Relaxed structures: K6Si2O7

One point defect at a time was put into K6Si2O7: K vacancy (site 1 of 3); H interstitial. The perfect cell has 30 atoms. Its lattice was held, and the atoms relaxed.

K6Si2O7 (P21/c), relaxed in PBE (VASP):
{"group": "P2_1/c", "cell": {"a": 6.532, "b": 8.98, "c": 11.052, "beta": 124.75}, "sites": [["K", "4e", 0.0303, 0.6487, 0.4141], ["K", "4e", 0.2089, 0.0276, 0.4578], ["K", "4e", 0.3958, 0.7174, 0.2757], ["O", "2b", 0.5, 0, 0], ["O", "4e", 0.0758, 0.1594, 0.8762], ["O", "4e", 0.2569, 0.0825, 0.7141], ["O", "4e", 0.4946, 0.7148, 0.0645], ["Si", "4e", 0.3257, 0.1363, 0.8755]]}

A neutral K vacancy (site 1 of 3) in K6Si2O7 (P21/c), 30-atom cell, spin-polarized, relaxed in PBE (VASP):
29
Lattice="6.5322 0 0.0017 0 8.9798 0 0.2304 0 9.0808" pbc="T T T"
O 2.902 8.971 0.094
K 4.893 4.183 0.387
O 2.833 2.559 0.645
O 5.247 1.288 0.652
K 6.015 7.636 0.834
Si 3.651 1.189 1.041
O 0.234 4.992 1.973
K 2.699 7.099 2.149
K 0.768 2.191 2.476
O 3.41 0.775 2.602
Si 6.272 5.671 3.383
O 4.639 5.785 3.536
O 0.445 7.142 3.568
K 3.828 3.206 3.854
K 5.109 8.821 4.365
O 0.342 4.741 4.664
O 6.161 2.16 5.013
K 2.482 6.312 5.292
Si 0.455 3.401 5.685
O 2.059 3.131 5.906
K 5.86 6.411 6.65
O 3.881 8.224 6.675
K 4.197 1.933 7.02
O 6.311 3.798 7.133
O 1.582 7.305 7.833
K 0.98 1.193 7.874
Si 3.167 7.702 8.054
K 1.875 4.656 8.683
O 4.011 6.465 8.732

A neutral H interstitial in K6Si2O7 (P21/c), 30-atom cell, spin-polarized, relaxed in PBE (VASP):
31
Lattice="6.5322 0 0.0017 0 8.9798 0 0.2304 0 9.0808" pbc="T T T"
O 3.302 8.855 0.122
K 4.769 4.205 0.406
O 2.733 2.444 0.458
K 5.758 7.685 0.791
Si 3.578 1.212 1.135
O 5.209 1.46 1.124
H 1.152 4.934 2.147
O 0.157 5.257 2.057
K 2.597 7.135 2.11
K 0.781 2.345 2.526
O 3.027 0.816 2.636
Si 6.226 5.84 3.614
O 4.638 6.131 3.559
K 3.995 3.249 3.769
O 0.598 7.131 4.004
K 4.973 8.827 4.225
O 6.566 4.595 4.665
K 1.742 0.311 5
O 6.17 1.992 5.121
K 2.643 5.861 5.359
Si 0.394 3.313 5.74
O 2.03 3.132 5.79
O 3.669 8.308 6.548
K 5.887 6.49 6.691
K 4.173 1.973 7.057
O 6.309 3.749 7.197
O 1.474 7.559 8.008
Si 3.115 7.743 7.99
K 0.885 1.326 8.28
O 3.906 6.371 8.438
K 1.896 4.652 8.537
